Orthorhombic Ga2Al3As4Sb from first principles

The starting structure is that of AlAs (F-43m), with 1/5 of the As replaced by Sb and 2/5 of the Al replaced by Ga in one ordered arrangement.

Method
We optimised the atoms and lattice with plane-wave HSE06 in our DFT code, keeping the symmetry. We then ran r2SCAN+SOC (our DFT code) on the result. For comparison we relaxed it with r2SCAN (our DFT code).

Computing times, on virtual CPUs of a shared AMD EPYC server
Method | k-points | One run
HSE06 (our DFT code) | 6×6×6 | 2.3 min on 8 CPUs
HSE06 (VASP) | 4×4×4 | not given
r2SCAN (our DFT code) | 6×6×6 | 69 s on 2 CPUs
r2SCAN-L (VASP) | 6×6×6 | not given
r2SCAN+SOC (our DFT code) | 6×6×6 | 2.6 min on 2 CPUs
HISS (our DFT code) | 4×4×4 | 2.3 min on 2 CPUs
One run is the wall time to compute the 10-atom cell from scratch, at fixed geometry with those k-points, plus any analysis of its bands, orbitals and charges, which differs between methods. Semilocal runs correct the energies, forces and stresses of HSE06 (VASP) and HISS (our DFT code) for a coarse k-mesh, and a single run's time leaves them out.

Structure
The crystal is orthorhombic (Imm2). Its primitive cell in POSCAR format:
Ga2Al3As4Sb
1.0
0 -4.0896 0
-4.0904 0 0
2.0452 -2.0448 -14.4135
Al Ga As Sb
3 2 4 1
Direct
0.0031 0.9969 0.9939
0.7939 0.2061 0.4121
0.5998 0.4002 0.8004
0.4061 0.5939 0.1878
0.1967 0.8033 0.6065
0.9549 0.5451 0.0903
0.7456 0.7544 0.5088
0.1481 0.3519 0.7038
0.5515 0.9485 0.8971
0.3504 0.1496 0.2993

Properties
Method | Band gap (eV) | Formation energy (eV/atom) | Volume per atom (Å³) | Harmonic-mean hole mass (m_e)
HSE06 | 1.51 | −0.482 | 24.11 | n/a
r2SCAN | 1.18 | −0.478 | 24.03 | 0.21
r2SCAN+SOC | 1.03 | n/a | n/a | 0.19

In HSE06 the gap is direct; the valence edge is mainly Sb p and As p; the conduction edge is mainly Ga s and As s. PBEsol in our DFT code disagrees on the formation energy, giving −0.314 eV/atom. Local-orbital LDA in the program CP2K disagrees on the band gap, giving 0.65 eV.

Stability
At 0 K, PBEsol in our DFT code finds no imaginary vibration at the zone centre.